Relaxed structures: TaW6Mo

Biaxial strain was applied to TaW6Mo in the (001) plane. Positive strain is tensile. Indices refer to the conventional cell of the ordered crystal (P2/m). The atoms and the rest of the lattice relaxed, so that the only stress is the imposed one.

TaW6Mo (P2/m), relaxed in PBE (CP2K):
{"group": "P2/m", "cell": {"a": 2.763, "b": 4.508, "c": 10.459, "beta": 95.06}, "sites": [["Mo", "1h", 0.5, 0.5, 0.5], ["Ta", "1b", 0, 0.5, 0], ["W", "2m", 0.126, 0, 0.3765], ["W", "2m", 0.3791, 0, 0.1276], ["W", "2n", 0.2545, 0.5, 0.7473]]}

TaW6Mo (P2/m), -2% biaxial strain in the (001) plane, relaxed in PBEsol (VASP):
{"group": "P2/m", "cell": {"a": 2.687, "b": 4.387, "c": 10.58, "beta": 95.06}, "sites": [["Mo", "1h", 0.5, 0.5, 0.5], ["Ta", "1b", 0, 0.5, 0], ["W", "2m", 0.1261, 0, 0.3771], ["W", "2m", 0.3779, 0, 0.1279], ["W", "2n", 0.2546, 0.5, 0.747]]}

TaW6Mo (P2/m), -2% biaxial strain in the (001) plane, relaxed in PBE (CP2K):
{"group": "P2/m", "cell": {"a": 2.707, "b": 4.417, "c": 10.652, "beta": 95.08}, "sites": [["Mo", "1h", 0.5, 0.5, 0.5], ["Ta", "1b", 0, 0.5, 0], ["W", "2m", 0.1263, 0, 0.3768], ["W", "2m", 0.3789, 0, 0.128], ["W", "2n", 0.2545, 0.5, 0.7473]]}

TaW6Mo (P2/m), -1% biaxial strain in the (001) plane, relaxed in PBEsol (VASP):
{"group": "P2/m", "cell": {"a": 2.715, "b": 4.432, "c": 10.481, "beta": 95.06}, "sites": [["Mo", "1h", 0.5, 0.5, 0.5], ["Ta", "1b", 0, 0.5, 0], ["W", "2m", 0.1258, 0, 0.3769], ["W", "2m", 0.3779, 0, 0.1278], ["W", "2n", 0.2546, 0.5, 0.747]]}

TaW6Mo (P2/m), -1% biaxial strain in the (001) plane, relaxed in PBE (CP2K):
{"group": "P2/m", "cell": {"a": 2.735, "b": 4.462, "c": 10.554, "beta": 95.07}, "sites": [["Mo", "1h", 0.5, 0.5, 0.5], ["Ta", "1b", 0, 0.5, 0], ["W", "2m", 0.1261, 0, 0.3767], ["W", "2m", 0.3789, 0, 0.1278], ["W", "2n", 0.2546, 0.5, 0.7473]]}

TaW6Mo (P2/m), +1% biaxial strain in the (001) plane, relaxed in PBEsol (VASP):
{"group": "P2/m", "cell": {"a": 2.769, "b": 4.522, "c": 10.294, "beta": 95.08}, "sites": [["Mo", "1h", 0.5, 0.5, 0.5], ["Ta", "1b", 0, 0.5, 0], ["W", "2m", 0.126, 0, 0.3765], ["W", "2m", 0.3786, 0, 0.1273], ["W", "2n", 0.254, 0.5, 0.7471]]}

TaW6Mo (P2/m), +1% biaxial strain in the (001) plane, relaxed in PBE (CP2K):
{"group": "P2/m", "cell": {"a": 2.79, "b": 4.553, "c": 10.372, "beta": 95.08}, "sites": [["Mo", "1h", 0.5, 0.5, 0.5], ["Ta", "1b", 0, 0.5, 0], ["W", "2m", 0.126, 0, 0.3763], ["W", "2m", 0.3793, 0, 0.1274], ["W", "2n", 0.2544, 0.5, 0.7474]]}

TaW6Mo (P2/m), +2% biaxial strain in the (001) plane, relaxed in PBEsol (VASP):
{"group": "P2/m", "cell": {"a": 2.797, "b": 4.566, "c": 10.215, "beta": 95.14}, "sites": [["Mo", "1h", 0.5, 0.5, 0.5], ["Ta", "1b", 0, 0.5, 0], ["W", "2m", 0.126, 0, 0.3764], ["W", "2m", 0.3789, 0, 0.1272], ["W", "2n", 0.254, 0.5, 0.7471]]}

TaW6Mo (P2/m), +2% biaxial strain in the (001) plane, relaxed in PBE (CP2K):
{"group": "P2/m", "cell": {"a": 2.818, "b": 4.598, "c": 10.293, "beta": 95.15}, "sites": [["Mo", "1h", 0.5, 0.5, 0.5], ["Ta", "1b", 0, 0.5, 0], ["W", "2m", 0.126, 0, 0.3762], ["W", "2m", 0.3795, 0, 0.1272], ["W", "2n", 0.2544, 0.5, 0.7474]]}

TaW6Mo (P2/m), +2% biaxial strain in the (001) plane, other dimensions held, relaxed in PBEsol (VASP):
{"group": "P2/m", "cell": {"a": 2.797, "b": 4.566, "c": 10.381, "beta": 95.15}, "sites": [["Mo", "1h", 0.5, 0.5, 0.5], ["Ta", "1b", 0, 0.5, 0], ["W", "2m", 0.1257, 0, 0.3766], ["W", "2m", 0.379, 0, 0.1275], ["W", "2n", 0.2544, 0.5, 0.747]]}

TaW6Mo (P2/m), +2% biaxial strain in the (001) plane, other dimensions held, relaxed in PBE (CP2K):
{"group": "P2/m", "cell": {"a": 2.818, "b": 4.598, "c": 10.46, "beta": 95.16}, "sites": [["Mo", "1h", 0.5, 0.5, 0.5], ["Ta", "1b", 0, 0.5, 0], ["W", "2m", 0.1257, 0, 0.3764], ["W", "2m", 0.3797, 0, 0.1275], ["W", "2n", 0.2547, 0.5, 0.7473]]}
